Relaxed structures: C10H10Cl2HgN6O2

In C10H10Cl2HgN6O2, every Hg atom was replaced by Zn or Cd. Each began in the structure of C10H10Cl2HgN6O2, and the atoms and the lattice relaxed within its symmetry.

C10H10Cl2HgN6O2 (P-1), relaxed in r2SCAN+D3(BJ)-ATM (our DFT code):
{"group": "P-1", "cell": {"a": 3.782, "b": 6.354, "c": 14.664, "alpha": 101.67, "beta": 92.29, "gamma": 96.89}, "sites": [["C", "2i", 0.2146, 0.8642, 0.5984], ["C", "2i", 0.3666, 0.7568, 0.6702], ["C", "2i", 0.3695, 0.8581, 0.7636], ["C", "2i", 0.4003, 0.5262, 0.2882], ["C", "2i", 0.4031, 0.4274, 0.1943], ["Cl", "2i", 0.1229, 0.2409, 0.9454], ["H", "2i", 0.1173, 0.8379, 0.4592], ["H", "2i", 0.2752, 0.014, 0.7842], ["H", "2i", 0.3036, 0.6818, 0.3084], ["H", "2i", 0.3123, 0.5024, 0.139], ["H", "2i", 0.3458, 0.6347, 0.49], ["Hg", "1d", 0.5, 0, 0], ["N", "2i", 0.2263, 0.7692, 0.5095], ["N", "2i", 0.4842, 0.7655, 0.8308], ["N", "2i", 0.4859, 0.5657, 0.6439], ["O", "2i", 0.0788, 0.0329, 0.625]]}

C10H10Cl2ZnN6O2 (P-1), relaxed in rVV10 (our DFT code):
{"group": "P-1", "cell": {"a": 3.587, "b": 6.485, "c": 14.025, "alpha": 102.91, "beta": 90.37, "gamma": 95.85}, "sites": [["C", "2i", 0.2157, 0.867, 0.6026], ["C", "2i", 0.3623, 0.7637, 0.6791], ["C", "2i", 0.3749, 0.8783, 0.7763], ["C", "2i", 0.4349, 0.5204, 0.2718], ["C", "2i", 0.4383, 0.4104, 0.1736], ["Cl", "2i", 0.0272, 0.2228, 0.9499], ["H", "2i", 0.1246, 0.8367, 0.4558], ["H", "2i", 0.3001, 0.0404, 0.7953], ["H", "2i", 0.351, 0.6812, 0.2906], ["H", "2i", 0.3637, 0.6337, 0.4861], ["H", "2i", 0.364, 0.4823, 0.1139], ["N", "2i", 0.2345, 0.7686, 0.5086], ["N", "2i", 0.4671, 0.5657, 0.6541], ["N", "2i", 0.4735, 0.7915, 0.8497], ["O", "2i", 0.0714, 0.0383, 0.6309], ["Zn", "1d", 0.5, 0, 0]]}

C10H10Cl2ZnN6O2 (P-1), relaxed in r2SCAN+D3(BJ) (our DFT code):
{"group": "P-1", "cell": {"a": 3.533, "b": 6.524, "c": 13.989, "alpha": 76.52, "beta": 86.65, "gamma": 84.64}, "sites": [["C", "2i", 0.2168, 0.7323, 0.3971], ["C", "2i", 0.3617, 0.9112, 0.3205], ["C", "2i", 0.3747, 0.8939, 0.2232], ["C", "2i", 0.4404, 0.7581, 0.728], ["C", "2i", 0.4447, 0.7697, 0.8262], ["Cl", "2i", 0.0207, 0.7341, 0.0472], ["H", "2i", 0.1279, 0.62, 0.5436], ["H", "2i", 0.3026, 0.7516, 0.204], ["H", "2i", 0.3583, 0.6172, 0.7089], ["H", "2i", 0.3643, 0.8525, 0.5116], ["H", "2i", 0.3741, 0.6385, 0.8858], ["N", "2i", 0.2364, 0.739, 0.4906], ["N", "2i", 0.464, 0.0827, 0.3455], ["N", "2i", 0.4705, 0.0533, 0.1501], ["O", "2i", 0.0745, 0.5899, 0.3695], ["Zn", "1d", 0.5, 0, 0]]}

C10H10Cl2ZnN6O2 (P-1), relaxed in r2SCAN+D3(BJ)-ATM (our DFT code):
{"group": "P-1", "cell": {"a": 3.541, "b": 6.577, "c": 13.973, "alpha": 103.3, "beta": 90.5, "gamma": 94.97}, "sites": [["C", "2i", 0.2176, 0.8712, 0.6031], ["C", "2i", 0.3625, 0.7698, 0.6799], ["C", "2i", 0.3793, 0.8845, 0.7768], ["C", "2i", 0.4433, 0.511, 0.2711], ["C", "2i", 0.4434, 0.4008, 0.1731], ["Cl", "2i", 0.0184, 0.2171, 0.9527], ["H", "2i", 0.1251, 0.8354, 0.4566], ["H", "2i", 0.3098, 0.0453, 0.7955], ["H", "2i", 0.3588, 0.6353, 0.4891], ["H", "2i", 0.3649, 0.6707, 0.2898], ["H", "2i", 0.3724, 0.4714, 0.1133], ["N", "2i", 0.2335, 0.77, 0.5097], ["N", "2i", 0.4608, 0.5736, 0.6551], ["N", "2i", 0.475, 0.799, 0.8501], ["O", "2i", 0.0786, 0.0415, 0.6304], ["Zn", "1d", 0.5, 0, 0]]}

C10H10Cl2CdN6O2 (P-1), relaxed in rVV10 (our DFT code):
{"group": "P-1", "cell": {"a": 3.754, "b": 6.404, "c": 14.21, "alpha": 79.04, "beta": 89.58, "gamma": 82.53}, "sites": [["C", "2i", 0.2124, 0.1387, 0.5995], ["C", "2i", 0.3615, 0.2441, 0.6739], ["C", "2i", 0.3694, 0.1364, 0.7693], ["C", "2i", 0.4182, 0.5781, 0.1832], ["C", "2i", 0.4194, 0.4734, 0.2793], ["Cd", "1d", 0.5, 0, 0], ["Cl", "2i", 0.0566, 0.7627, 0.9408], ["H", "2i", 0.1169, 0.1638, 0.4562], ["H", "2i", 0.2818, 0.9785, 0.7886], ["H", "2i", 0.3303, 0.3154, 0.2983], ["H", "2i", 0.3304, 0.5058, 0.1253], ["H", "2i", 0.3501, 0.3671, 0.4858], ["N", "2i", 0.2254, 0.2339, 0.5076], ["N", "2i", 0.4728, 0.4384, 0.6488], ["N", "2i", 0.4795, 0.225, 0.8404], ["O", "2i", 0.0742, 0.9694, 0.6274]]}

C10H10Cl2CdN6O2 (P-1), relaxed in r2SCAN+D3(BJ)-ATM (our DFT code):
{"group": "P-1", "cell": {"a": 3.708, "b": 6.495, "c": 14.176, "alpha": 101.26, "beta": 90.16, "gamma": 96.82}, "sites": [["C", "2i", 0.2142, 0.864, 0.5997], ["C", "2i", 0.3609, 0.76, 0.6745], ["C", "2i", 0.3704, 0.8671, 0.7696], ["C", "2i", 0.4248, 0.4151, 0.1826], ["C", "2i", 0.4265, 0.519, 0.2785], ["Cd", "1d", 0.5, 0, 0], ["Cl", "2i", 0.0486, 0.2312, 0.9432], ["H", "2i", 0.1188, 0.835, 0.4568], ["H", "2i", 0.287, 0.0236, 0.7885], ["H", "2i", 0.3407, 0.4868, 0.1245], ["H", "2i", 0.3408, 0.6754, 0.2972], ["H", "2i", 0.3459, 0.6345, 0.4886], ["N", "2i", 0.226, 0.7674, 0.5084], ["N", "2i", 0.4683, 0.5681, 0.6499], ["N", "2i", 0.4773, 0.7794, 0.8406], ["O", "2i", 0.0806, 0.0316, 0.6265]]}

C10H10Cl2ZnN6O2 (P-1), held on the lattice of C10H10Cl2HgN6O2, relaxed in HSE06+D3 (VASP):
{"group": "P-1", "cell": {"a": 3.855, "b": 6.325, "c": 14.82, "alpha": 101.27, "beta": 92.89, "gamma": 96.07}, "sites": [["C", "2i", 0.1872, 0.8883, 0.6132], ["C", "2i", 0.3287, 0.7907, 0.6903], ["C", "2i", 0.3353, 0.8999, 0.7815], ["C", "2i", 0.4479, 0.3852, 0.1711], ["C", "2i", 0.4494, 0.4915, 0.2628], ["Cl", "2i", 0.0437, 0.219, 0.9581], ["H", "2i", 0.1143, 0.8251, 0.4718], ["H", "2i", 0.2454, 0.0581, 0.7995], ["H", "2i", 0.3097, 0.6323, 0.5216], ["H", "2i", 0.3577, 0.4571, 0.1149], ["H", "2i", 0.3582, 0.6497, 0.2805], ["N", "2i", 0.2033, 0.7725, 0.5287], ["N", "2i", 0.4411, 0.5964, 0.6683], ["N", "2i", 0.4486, 0.8116, 0.8506], ["O", "2i", 0.0608, 0.0625, 0.6304], ["Zn", "1d", 0.5, 0, 0]]}

C10H10Cl2ZnN6O2 (P-1), held on the lattice of C10H10Cl2HgN6O2, relaxed in rVV10 (our DFT code):
{"group": "P-1", "cell": {"a": 3.816, "b": 6.31, "c": 14.444, "alpha": 100.82, "beta": 90.4, "gamma": 97.72}, "sites": [["C", "2i", 0.2007, 0.8786, 0.6087], ["C", "2i", 0.3468, 0.7787, 0.6854], ["C", "2i", 0.3543, 0.8902, 0.7791], ["C", "2i", 0.4344, 0.5044, 0.2662], ["C", "2i", 0.4347, 0.3968, 0.1719], ["Cl", "2i", 0.0454, 0.2254, 0.9534], ["H", "2i", 0.1119, 0.8284, 0.4645], ["H", "2i", 0.2668, 0.0496, 0.7973], ["H", "2i", 0.3221, 0.6288, 0.5063], ["H", "2i", 0.344, 0.6636, 0.284], ["H", "2i", 0.3479, 0.4686, 0.1141], ["N", "2i", 0.2116, 0.7689, 0.5198], ["N", "2i", 0.4587, 0.5824, 0.6621], ["N", "2i", 0.4642, 0.8027, 0.8505], ["O", "2i", 0.0707, 0.0528, 0.6304], ["Zn", "1d", 0.5, 0, 0]]}

C10H10Cl2ZnN6O2 (P-1), held on the lattice of C10H10Cl2HgN6O2, relaxed in r2SCAN+D3(BJ) (our DFT code):
{"group": "P-1", "cell": {"a": 3.762, "b": 6.34, "c": 14.601, "alpha": 101.57, "beta": 92.15, "gamma": 97.17}, "sites": [["C", "2i", 0.193, 0.8842, 0.6117], ["C", "2i", 0.335, 0.7855, 0.6888], ["C", "2i", 0.3439, 0.8969, 0.7815], ["C", "2i", 0.4523, 0.4972, 0.2635], ["C", "2i", 0.4528, 0.3902, 0.1702], ["Cl", "2i", 0.0343, 0.2205, 0.9566], ["H", "2i", 0.1115, 0.8266, 0.4686], ["H", "2i", 0.2608, 0.0565, 0.7995], ["H", "2i", 0.3109, 0.6304, 0.5147], ["H", "2i", 0.3645, 0.656, 0.2812], ["H", "2i", 0.3694, 0.4623, 0.1131], ["N", "2i", 0.2051, 0.7708, 0.5247], ["N", "2i", 0.4432, 0.5899, 0.666], ["N", "2i", 0.4505, 0.8088, 0.8519], ["O", "2i", 0.0675, 0.058, 0.631], ["Zn", "1d", 0.5, 0, 0]]}

C10H10Cl2ZnN6O2 (P-1), held on the lattice of C10H10Cl2HgN6O2, relaxed in r2SCAN+D3(BJ)-ATM (our DFT code):
{"group": "P-1", "cell": {"a": 3.782, "b": 6.351, "c": 14.653, "alpha": 101.63, "beta": 92.24, "gamma": 96.87}, "sites": [["C", "2i", 0.1887, 0.8848, 0.6125], ["C", "2i", 0.3307, 0.7866, 0.6895], ["C", "2i", 0.3406, 0.898, 0.7819], ["C", "2i", 0.4534, 0.3883, 0.1701], ["C", "2i", 0.4552, 0.4957, 0.263], ["Cl", "2i", 0.0336, 0.2201, 0.9574], ["H", "2i", 0.1096, 0.8257, 0.4697], ["H", "2i", 0.2568, 0.0573, 0.8], ["H", "2i", 0.3062, 0.6299, 0.5165], ["H", "2i", 0.3679, 0.4599, 0.1132], ["H", "2i", 0.3679, 0.6546, 0.2808], ["N", "2i", 0.201, 0.7704, 0.526], ["N", "2i", 0.4388, 0.591, 0.6668], ["N", "2i", 0.4494, 0.8104, 0.8521], ["O", "2i", 0.0642, 0.0588, 0.6314], ["Zn", "1d", 0.5, 0, 0]]}
